Relaxed structures: V2Sn3S10

Sheets with different numbers of layers were taken from layered V2Sn3S10, stacked as in the bulk. Each sheet stands free in vacuum, and its atoms and in-plane lattice relaxed.

V2Sn3S10 (C2/m), spin-polarized, relaxed in rVV10:
{"group": "C2/m", "cell": {"a": 21.657, "b": 3.578, "c": 8.659, "beta": 106.34}, "sites": [["S", "4i", 0.0122, 0.5, 0.7051], ["S", "4i", 0.0896, 0, 0.0799], ["S", "4i", 0.1257, 0, 0.5034], ["S", "4i", 0.191, 0.5, 0.8533], ["S", "4i", 0.2176, 0.5, 0.3185], ["Sn", "2b", 0, 0.5, 0], ["Sn", "4i", 0.1026, 0, 0.785], ["V", "4i", 0.2055, 0.5, 0.5726]]}

A sheet of V2Sn3S10 (C2/m), 1 layer, spin-polarized, relaxed in r2SCAN+D3(BJ):
15
Lattice="3.5145 0 0 -1.7573 15.3126 0 0 0 16.1112" pbc="T T F"
S 1.757 2.113 6.557
S 1.757 8.197 6.636
S 1.757 14.233 6.573
S 0 5.363 6.696
S 0 10.969 6.665
Sn 0 3.188 8.046
V 1.757 6.38 8.014
Sn 1.757 0 8.056
V 0 8.933 8.097
Sn 1.757 12.125 8.065
S 1.757 4.344 9.447
S 1.757 9.95 9.415
S 0 1.079 9.538
S 0 7.116 9.475
S 0 13.2 9.554

A sheet of V2Sn3S10 (C2/m), 1 layer, spin-polarized, relaxed in rVV10:
15
Lattice="3.5604 0 0 -1.7802 15.584 0 0 0 16.1112" pbc="T T F"
S 1.78 2.152 6.52
S 1.78 14.479 6.544
S 1.78 8.354 6.628
S 0 5.481 6.664
S 0 11.13 6.66
Sn 0 3.25 8.04
V 1.78 6.501 7.983
Sn 1.78 0 8.056
V 0 9.083 8.128
Sn 1.78 12.334 8.072
S 1.78 10.103 9.447
S 1.78 4.454 9.451
S 0 7.23 9.483
S 0 1.105 9.567
S 0 13.432 9.592

A sheet of V2Sn3S10 (C2/m), 2 layers, spin-polarized, relaxed in r2SCAN+D3(BJ):
30
Lattice="3.5159 0 0 -1.7579 15.3195 0 0 0 21.8597" pbc="T T F"
S 1.758 2.07 6.466
S 1.758 14.178 6.498
S 0 5.35 6.671
S 1.758 8.155 6.674
S 0 10.907 6.661
Sn 0 3.153 7.95
V 1.758 6.33 8.043
Sn 1.758 12.085 8.027
Sn 0 15.274 7.962
V 0 8.884 8.147
S 0 1.041 9.439
S 1.758 4.262 9.391
S 1.758 9.926 9.423
S 0 7.053 9.5
S 0 13.194 9.494
S 1.758 1.929 12.36
S 1.758 7.941 12.421
S 0 11.108 12.366
S 1.758 14.376 12.437
S 0 4.72 12.468
V 1.758 0.098 13.712
V 0 2.652 13.817
Sn 1.758 12.217 13.833
Sn 1.758 5.829 13.91
Sn 0 9.027 13.898
S 0 0.827 15.186
S 1.758 3.632 15.189
S 0 13.395 15.198
S 0 6.912 15.394
S 1.758 10.123 15.361

A sheet of V2Sn3S10 (C2/m), 2 layers, spin-polarized, relaxed in rVV10:
30
Lattice="3.5675 0 0 -1.7837 15.6021 0 0 0 21.8597" pbc="T T F"
S 1.784 2.109 6.44
S 1.784 14.429 6.486
S 0 5.479 6.67
S 1.784 8.308 6.701
S 0 11.069 6.685
Sn 0 3.223 7.95
Sn 0 15.557 7.974
V 1.784 6.451 8.06
Sn 1.784 12.3 8.054
V 0 9.032 8.209
S 1.784 4.367 9.421
S 0 1.07 9.478
S 0 7.176 9.547
S 1.784 10.083 9.485
S 0 13.44 9.551
S 1.784 1.972 12.312
S 0 11.31 12.309
S 0 4.781 12.439
S 1.784 8.077 12.382
S 1.784 14.667 12.375
V 1.784 0.115 13.65
V 0 2.696 13.8
Sn 1.784 12.45 13.805
Sn 1.784 5.925 13.91
Sn 0 9.193 13.886
S 0 0.84 15.158
S 1.784 3.669 15.19
S 0 13.68 15.174
S 0 7.039 15.42
S 1.784 10.321 15.374
